Crystal record: Fe2AsCl (R-3m)

This crystal was built from Ni2AsCl (R-3m; itself made from MnS by substitution) by replacing Ni by Fe.

How was it computed?
The geometry is from PBEsol (VASP, 450 eV cutoff) under symmetry constraints. Values from the machine-learned potential PET-OMat-S follow a separate relaxation.

Computing times, on virtual CPUs of a shared server
Method | k-points | Work | Runs | Total CPU time
PBEsol (VASP) | 14×14×14 | 4 cells of 4 atoms, relaxed | 37 | 68 min
PET-OMat-S | n/a | 4 cells of 4 atoms, relaxed, some with phonons and elastic constants | 88 | 0.3 min
This crystal was computed as one of a series. A total includes any relaxation, mostly from another method's geometry, and further runs for band edges, spin states, other properties or references, whose cells and meshes can differ.

The cell's proportions changed by 36% as it relaxed. A machine-learned potential finds that this structure, once disturbed, distorts and gains at least 216 meV per atom. The Fermi velocity is from interpolated bands, which at times puts it 10 to 20% too low. The density of states is a broadened average over interpolated bands, and can be 20% or more from the value at the Fermi level itself. Bulk Fe2AsCl was computed with parallel spins. At its relaxed geometry under PBEsol, the lower of two antiparallel starts ends about 20 meV per magnetic atom lower, so the moment, gap and stability given are not the ground state's.

Where are the atoms?
{"space_group": "R-3m (No. 166, hexagonal axes)", "abc_angstrom": [3.676, 3.676, 16.319], "angles": [90, 90, 120], "sites": [["Cl", "3a", 0, 0, 0], ["Fe", "6c", 0, 0, 0.2208], ["As", "3b", 0, 0, 0.5]]}

What is known of its stability?
At 0 K, PET-OMat-S finds it unstable against strain. In PBEsol it is unstable against its elements.

What does the calculation predict?
Property | Method and value
Formation energy (eV/atom) | PBEsol gives 0.147, PET-OMat-S gives 0.048
Spin moment per atom (μB) | PBEsol gives 0.95
Volume per atom (Å³) | PBEsol gives 15.92, PET-OMat-S gives 17.15
Density of states at E_F (states/eV per atom) | PBEsol gives 1.39
Mean Fermi velocity (10⁵ m/s) | PBEsol gives 1.5

It has no band gap in PBEsol, and the states at the Fermi level are mainly Fe d.